Relaxed structures: CrB2

The outermost plane of Cr on both faces of a (11-20) film of CrB2 was replaced by V, Mo or W. The film has 15 atoms in its cell. They relaxed, at the in-plane lattice that an earlier step gave it.

A (11-20) film of CrB2, about 7 Å thick, spin-polarized, relaxed in PBEsol (VASP):
15
Lattice="2.9316 0 0 0 5.1198 0 0 0 18.9159" pbc="T T F"
B 1.466 0.841 6.423
B 1.466 4.279 6.423
Cr 0 2.56 6.694
B 1.466 1.693 7.946
B 1.466 3.427 7.946
Cr 0 0 8.031
B 1.466 0.858 9.458
Cr 0 2.56 9.458
B 1.466 4.262 9.458
Cr 0 0 10.885
B 1.466 1.693 10.97
B 1.466 3.427 10.97
Cr 0 2.56 12.222
B 1.466 0.841 12.493
B 1.466 4.279 12.493

A (11-20) film of CrB2, about 7 Å thick, with V for the outermost Cr, spin-polarized, relaxed in PBEsol (VASP):
15
Lattice="2.9316 0 0 0 5.1198 0 0 0 19.0693" pbc="T T F"
B 1.466 0.832 6.524
B 1.466 4.288 6.524
V 0 2.56 6.7
B 1.466 1.694 8.034
B 1.466 3.426 8.034
Cr 0 0 8.072
B 1.466 0.854 9.535
Cr 0 2.56 9.535
B 1.466 4.265 9.535
Cr 0 0 10.997
B 1.466 1.694 11.035
B 1.466 3.426 11.035
V 0 2.56 12.369
B 1.466 0.832 12.546
B 1.466 4.288 12.546

A (11-20) film of CrB2, about 7 Å thick, with Mo for the outermost Cr, spin-polarized, relaxed in PBEsol (VASP):
15
Lattice="2.9316 0 0 0 5.1198 0 0 0 19.0693" pbc="T T F"
B 1.466 0.826 6.456
B 1.466 4.294 6.456
Mo 0 2.56 6.657
B 1.466 1.673 8.039
B 1.466 3.447 8.039
Cr 0 0 8.057
B 1.466 0.848 9.535
Cr 0 2.56 9.535
B 1.466 4.272 9.535
Cr 0 0 11.013
B 1.466 1.673 11.03
B 1.466 3.447 11.03
Mo 0 2.56 12.412
B 1.466 0.826 12.613
B 1.466 4.294 12.613

A (11-20) film of CrB2, about 7 Å thick, with W for the outermost Cr, spin-polarized, relaxed in PBEsol (VASP):
15
Lattice="2.9316 0 0 0 5.1198 0 0 0 19.0693" pbc="T T F"
B 1.466 0.83 6.443
B 1.466 4.289 6.443
W 0 2.56 6.655
Cr 0 0 8.025
B 1.466 1.669 8.048
B 1.466 3.451 8.048
B 1.466 0.844 9.535
Cr 0 2.56 9.535
B 1.466 4.276 9.535
Cr 0 0 11.044
B 1.466 1.669 11.022
B 1.466 3.451 11.022
W 0 2.56 12.414
B 1.466 0.83 12.627
B 1.466 4.289 12.627
